Relaxed structures: AlBN2

The amount of Zn in AlBN2 was varied, by putting it in place of one B atom (site 1 of 3) in cells of 32 and 16 atoms. In each cell the atoms and the lattice relaxed.

AlBN2 (Imm2), relaxed in r2SCAN+D3(BJ) (VASP):
{"group": "Imm2", "cell": {"a": 2.668, "b": 25.04, "c": 4.544}, "sites": [["Al", "4d", 0, 0.1638, 0.9499], ["Al", "4d", 0, 0.2728, 0.0146], ["B", "2a", 0, 0, 0.2126], ["B", "2b", 0, 0.5, 0.2127], ["B", "4d", 0, 0.374, 0.9033], ["N", "2a", 0, 0, 0.8783], ["N", "2b", 0, 0.5, 0.8798], ["N", "4d", 0, 0.118, 0.2603], ["N", "4d", 0, 0.2754, 0.6073], ["N", "4d", 0, 0.3413, 0.1728]]}

AlBN2 (Imm2), relaxed in rev-vdW-DF2 (VASP):
{"group": "Imm2", "cell": {"a": 2.683, "b": 25.094, "c": 4.573}, "sites": [["Al", "4d", 0, 0.1632, 0.9492], ["Al", "4d", 0, 0.273, 0.0136], ["B", "2a", 0, 0, 0.2142], ["B", "2b", 0, 0.5, 0.2144], ["B", "4d", 0, 0.3747, 0.9032], ["N", "2a", 0, 0, 0.88], ["N", "2b", 0, 0.5, 0.8816], ["N", "4d", 0, 0.1174, 0.2607], ["N", "4d", 0, 0.2757, 0.6062], ["N", "4d", 0, 0.342, 0.172]]}

Zn substituting for B (site 1 of 3) in AlBN2 (Imm2), 12.5% Zn, relaxed in r2SCAN+D3(BJ) (VASP) (doubtful: two programs disagree under rev-vdW-DF2):
32
Lattice="2.8567 0 -4.7412 2.627 0 4.6088 -1.3135 -12.4385 -2.3044" pbc="T T T"
N 1.598 -9.45 -5.793
Al 2.469 -6.766 -4.688
N 2.985 -8.48 -3.917
B 2.951 0 -3.786
N 2.912 -2.989 -3.489
B 1.568 -3.183 -2.804
Al 1.654 -8.439 -2.638
Al 3.782 -5.673 -2.383
Al 1.041 -5.672 -2.319
N 2.394 -6.808 -1.871
N -0.347 -6.808 -1.803
N 4.298 -3.958 -1.612
N 1.557 -3.961 -1.546
Zn 4.191 0 -1.456
B 1.498 0 -1.374
N 1.485 -9.446 -1.117
B 2.881 -9.255 -0.5
N 0.316 0 -0.508
N 2.671 0 -0.544
B 0.141 -9.252 -0.437
Al 0.227 -3.999 -0.267
Al 2.968 -3.999 -0.334
Al 2.354 -6.766 -0.014
N 3.708 -5.63 0.433
N 0.966 -5.631 0.501
N 2.87 -8.478 0.758
B 2.79 0 0.891
N 2.798 -2.992 1.187
N 1.46 0 1.493
N 4.171 0 1.652
B 1.454 -3.186 1.868
Al 1.54 -8.44 2.037

Zn substituting for B (site 1 of 3) in AlBN2 (Imm2), 12.5% Zn, relaxed in rev-vdW-DF2 (VASP) (doubtful: two programs disagree under rev-vdW-DF2):
32
Lattice="2.8649 0 -4.7764 2.6504 0 4.6527 -1.3252 -12.4681 -2.3263" pbc="T T T"
N 1.596 -9.475 -5.834
Al 2.481 -6.787 -4.73
N 2.988 -8.516 -3.945
B 2.978 0 -3.818
N 2.921 -2.993 -3.508
B 1.569 -3.181 -2.824
Al 1.647 -8.467 -2.659
Al 3.806 -5.681 -2.404
Al 1.049 -5.681 -2.343
N 2.412 -6.828 -1.887
N -0.346 -6.828 -1.824
N 1.556 -3.954 -1.557
N 4.313 -3.952 -1.619
Zn 4.22 0 -1.458
B 1.507 0 -1.375
N 1.49 -9.471 -1.119
B 2.894 -9.287 -0.497
N 0.318 0 -0.509
N 2.687 0 -0.539
B 0.137 -9.284 -0.439
Al 0.216 -4.001 -0.271
Al 2.972 -4.001 -0.333
Al 2.374 -6.787 -0.017
N 3.737 -5.641 0.44
N 0.979 -5.64 0.502
N 2.881 -8.514 0.769
B 2.813 0 0.908
N 2.815 -2.997 1.208
N 1.475 0 1.51
N 4.201 0 1.678
B 1.463 -3.184 1.888
Al 1.541 -8.467 2.056

Zn substituting for B (site 1 of 3) in AlBN2 (Imm2), 25% Zn, spin-polarized, relaxed in r2SCAN+D3(BJ) (VASP):
16
Lattice="-2.7137 0 0 0 0 -4.9691 1.3568 -11.9489 -2.4845" pbc="T T T"
N -1.357 -8.95 -6.134
B 0 -8.896 -5.441
Al 0 -3.913 -5.287
Al 0 -6.57 -5.086
N -1.357 -5.425 -4.53
N 0 -8.244 -4.101
B 0 0 -3.752
N 0 -2.998 -3.649
N -1.357 0 -3.143
B -1.357 -3.052 -2.956
Al -1.357 -8.036 -2.803
Al -1.357 -5.379 -2.601
N 0 -6.524 -2.045
N -1.357 -3.705 -1.616
Zn -1.357 0 -1.346
N 0 0 -0.169

Zn substituting for B (site 1 of 3) in AlBN2 (Imm2), 25% Zn, spin-polarized, relaxed in rev-vdW-DF2 (VASP):
16
Lattice="-2.7277 0 0 0 0 -5.0165 1.3638 -11.9527 -2.5083" pbc="T T T"
N -1.364 -8.949 -6.189
B 0 -8.913 -5.494
Al 0 -3.903 -5.345
Al 0 -6.581 -5.157
N -1.364 -5.425 -4.591
N 0 -8.268 -4.145
B 0 0 -3.765
N 0 -3.004 -3.681
N -1.364 0 -3.147
B -1.364 -3.039 -2.985
Al -1.364 -8.05 -2.837
Al -1.364 -5.372 -2.649
N 0 -6.528 -2.083
N -1.364 -3.684 -1.636
Zn -1.364 0 -1.336
N 0 0 -0.141
